Relaxed structures: CdSe

In CdSe, a fraction x of the Se atoms was replaced by S. Every composition used one cell of 8 atoms with 4 of these sites, and the atoms and the lattice relaxed.

Cd2SeS (Cm), relaxed in PBE (GPAW):
{"group": "Cm", "cell": {"a": 15.796, "b": 4.281, "c": 7.414, "beta": 117.93}, "sites": [["Cd", "2a", 0.0052, 0, 0.3482], ["Cd", "2a", 0.2498, 0, 0.91], ["Cd", "2a", 0.2502, 0.5, 0.4231], ["Cd", "2a", 0.4945, 0, 0.8181], ["S", "2a", 0.1904, 0, 0.5235], ["S", "2a", 0.4356, 0.5, 0.6009], ["Se", "2a", 0.1855, 0.5, 0.0191], ["Se", "2a", 0.4404, 0, 0.1087]]}
